Relaxed structures: HgZnTe2

In HgZnTe2, one Zn atom in 6 (site 1 of 3) was replaced by Al, Cd or Bi. All runs used one cell of 24 atoms, in which the atoms and the lattice relaxed.

HgZnTe2 (P1), relaxed in r2SCAN:
24
Lattice="0.0011 -4.4594 7.3502 -0.0021 -4.4594 -7.3502 11.6592 2.231 0.0026" pbc="T T T"
Hg 2.679 -4.459 -3.659
Zn 10.284 -4.457 -3.682
Zn 6.497 -2.229 -3.658
Te 9.042 -2.227 -2.866
Te 1.137 -6.689 -2.831
Te 1.138 -2.229 -2.831
Te 5.35 -4.459 -2.673
Hg 1.297 -6.691 -0.022
Hg 8.97 -6.687 -0.033
Zn 5.247 -4.46 0.005
Hg 1.297 -2.231 -0.022
Hg 8.97 -2.227 -0.033
Zn 5.248 -0.001 0.005
Te 2.762 -4.461 0.86
Te 2.762 -0.002 0.86
Te 6.336 -6.69 1.008
Te 10.343 -4.457 1.027
Te 6.336 -2.23 1.008
Te 10.344 0.002 1.027
Hg 2.68 -4.459 3.691
Zn 10.285 -4.457 3.669
Zn 6.498 -2.229 3.692
Te 9.044 -2.227 4.484
Te 5.352 -4.458 4.677

Al substituting for Zn (site 1 of 3) in HgZnTe2 (P1), 1 in 6, relaxed in r2SCAN:
24
Lattice="0.0037 -4.4914 7.3392 -0.0023 -4.49 -7.3384 11.7851 2.2435 0.0044" pbc="T T T"
Al 10.403 -4.492 -3.709
Hg 2.712 -4.397 -3.677
Zn 6.565 -2.265 -3.651
Te 1.141 -6.735 -2.924
Te 9.159 -2.251 -2.871
Te 1.14 -2.239 -2.758
Te 5.41 -4.492 -2.673
Hg 1.308 -6.745 -0.081
Zn 5.285 -4.493 0.006
Zn 5.302 -0.002 -0.01
Hg 9 -6.676 0.077
Hg 1.382 -2.261 0.1
Hg 8.989 -2.306 0.051
Te 2.803 -4.543 0.842
Te 2.809 0.032 0.822
Te 6.343 -6.739 1.012
Te 10.497 -4.483 1.015
Te 6.335 -2.247 1.011
Te 10.447 -0.005 0.992
Zn 10.467 -4.483 3.641
Hg 2.752 -4.574 3.694
Zn 6.568 -2.226 3.683
Te 9.158 -2.234 4.482
Te 5.465 -4.49 4.658

Al substituting for Zn (site 1 of 3) in HgZnTe2 (P1), 1 in 6, relaxed in PBEsol:
24
Lattice="0.0005 -4.4673 7.2658 -0.0004 -4.4686 -7.2667 11.6385 2.2338 0.0009" pbc="T T T"
Te 2.77 -4.437 -6.45
Al 10.268 -4.467 -3.656
Hg 2.671 -4.392 -3.639
Zn 6.472 -2.252 -3.627
Te 1.153 -6.704 -2.876
Te 9.034 -2.223 -2.831
Te 5.341 -4.471 -2.66
Te 1.138 -2.231 -2.742
Hg 1.294 -6.704 -0.054
Zn 5.23 -4.472 -0.006
Hg 8.887 -2.281 0.047
Zn 5.243 -0.001 -0.019
Hg 8.911 -6.652 0.067
Hg 1.367 -2.24 0.08
Te 2.764 -4.508 0.831
Te 6.272 -6.705 0.984
Te 10.353 -4.457 1.004
Te 6.256 -2.236 0.99
Te 10.321 -0.007 0.977
Hg 2.703 -4.541 3.65
Zn 10.321 -4.46 3.615
Zn 6.474 -2.217 3.64
Te 9.035 -2.237 4.445
Te 5.385 -4.467 4.598

Cd substituting for Zn (site 1 of 3) in HgZnTe2 (P1), 1 in 6, relaxed in r2SCAN:
24
Lattice="0.0027 -4.4902 7.384 -0.0031 -4.49 -7.3839 11.7353 2.2456 0.0045" pbc="T T T"
Hg 2.754 -4.499 -3.667
Cd 10.367 -4.487 -3.685
Zn 6.512 -2.222 -3.675
Te 1.15 -2.255 -2.932
Te 9.029 -2.148 -2.845
Te 1.285 -6.725 -2.75
Te 5.417 -4.482 -2.677
Hg 1.363 -2.247 -0.141
Hg 9.004 -6.746 -0.004
Zn 5.278 -4.493 0.009
Hg 9.002 -2.229 0.001
Zn 5.267 0.002 0.012
Hg 1.326 -6.738 0.081
Te 2.785 -4.467 0.866
Te 2.781 -0.028 0.877
Te 10.463 0.003 0.896
Te 6.362 -6.736 1.019
Te 10.394 -4.488 1.013
Te 6.36 -2.245 1.021
Hg 2.702 -4.482 3.704
Zn 10.33 -4.49 3.667
Zn 6.502 -2.267 3.711
Te 9.028 -2.338 4.535
Te 5.358 -4.497 4.71

Cd substituting for Zn (site 1 of 3) in HgZnTe2 (P1), 1 in 6, relaxed in PBEsol:
24
Lattice="0.0021 -4.4522 7.3179 -0.0032 -4.4532 -7.3185 11.6228 2.2278 0.0043" pbc="T T T"
Hg 2.72 -4.458 -3.636
Cd 10.265 -4.449 -3.648
Zn 6.447 -2.205 -3.649
Te 1.145 -2.236 -2.895
Te 8.944 -2.131 -2.815
Te 1.273 -6.669 -2.728
Te 5.361 -4.445 -2.663
Hg 1.343 -2.227 -0.119
Hg 8.92 -6.684 -0.002
Zn 5.229 -4.454 -0.001
Hg 8.918 -2.218 0.003
Zn 5.222 0.002 0.003
Hg 1.316 -6.682 0.075
Te 2.757 -4.43 0.861
Te 2.755 -0.026 0.87
Te 10.355 0.002 0.891
Te 6.299 -6.679 1.003
Te 10.298 -4.451 1.006
Te 6.298 -2.226 1.005
Zn 10.237 -4.451 3.641
Hg 2.674 -4.448 3.672
Zn 6.437 -2.245 3.672
Te 8.942 -2.315 4.499
Te 5.307 -4.458 4.659

Bi substituting for Zn (site 1 of 3) in HgZnTe2 (P1), 1 in 6, relaxed in r2SCAN:
24
Lattice="-0.1742 -4.4252 7.2312 -0.1667 -4.4988 -7.2777 12.1616 2.6732 0.0072" pbc="T T T"
Te 2.722 -4.404 -6.293
Zn 6.679 -1.996 -3.592
Hg 2.817 -3.501 -3.414
Te 1.162 -5.924 -2.884
Te 9.235 -1.973 -2.816
Te 5.469 -4.196 -2.639
Hg 1.14 -6.791 -0.261
Hg 1.542 -2.083 -0.329
Zn 5.253 -4.249 0.02
Hg 9.111 -2.135 0.05
Zn 5.336 0.231 0.049
Hg 8.997 -6.703 0.195
Te 2.706 -4.385 0.74
Te 10.589 -4.412 0.863
Te 10.904 -0.037 0.904
Te 6.287 -6.528 0.982
Te 6.44 -2.044 0.977
Hg 2.726 -3.605 3.42
Zn 10.425 -4.266 3.506
Zn 6.408 -2.071 3.635
Bi 10.8 -0.229 3.833
Te 0.681 -5.918 4.254
Te 5.221 -4.249 4.61
Te 8.851 -2.411 4.552

Bi substituting for Zn (site 1 of 3) in HgZnTe2 (P1), 1 in 6, relaxed in PBEsol:
24
Lattice="-0.1894 -4.4044 7.1386 -0.1622 -4.461 -7.174 11.9987 2.6766 -0.0127" pbc="T T T"
Hg 9.077 -2.268 -6.932
Te 2.691 -4.308 -6.168
Zn 6.586 -1.944 -3.563
Hg 2.71 -3.572 -3.26
Te 1.098 -5.939 -2.94
Te 9.142 -1.872 -2.813
Te 5.402 -4.139 -2.639
Hg 1.248 -6.636 -0.292
Hg 1.384 -1.949 -0.181
Zn 5.222 -4.2 -0.008
Hg 9.046 -2.076 0.029
Zn 5.269 0.226 0.028
Te 2.676 -4.287 0.642
Te 10.5 -4.386 0.71
Te 6.197 -6.474 0.944
Te 6.389 -2.014 0.932
Te 10.769 -0.027 1.008
Zn 10.34 -4.2 3.321
Hg 2.578 -3.761 3.367
Zn 6.296 -2.043 3.563
Bi 10.502 -0.2 3.956
Te 0.668 -5.882 4.245
Te 5.104 -4.209 4.52
Te 8.689 -2.525 4.513
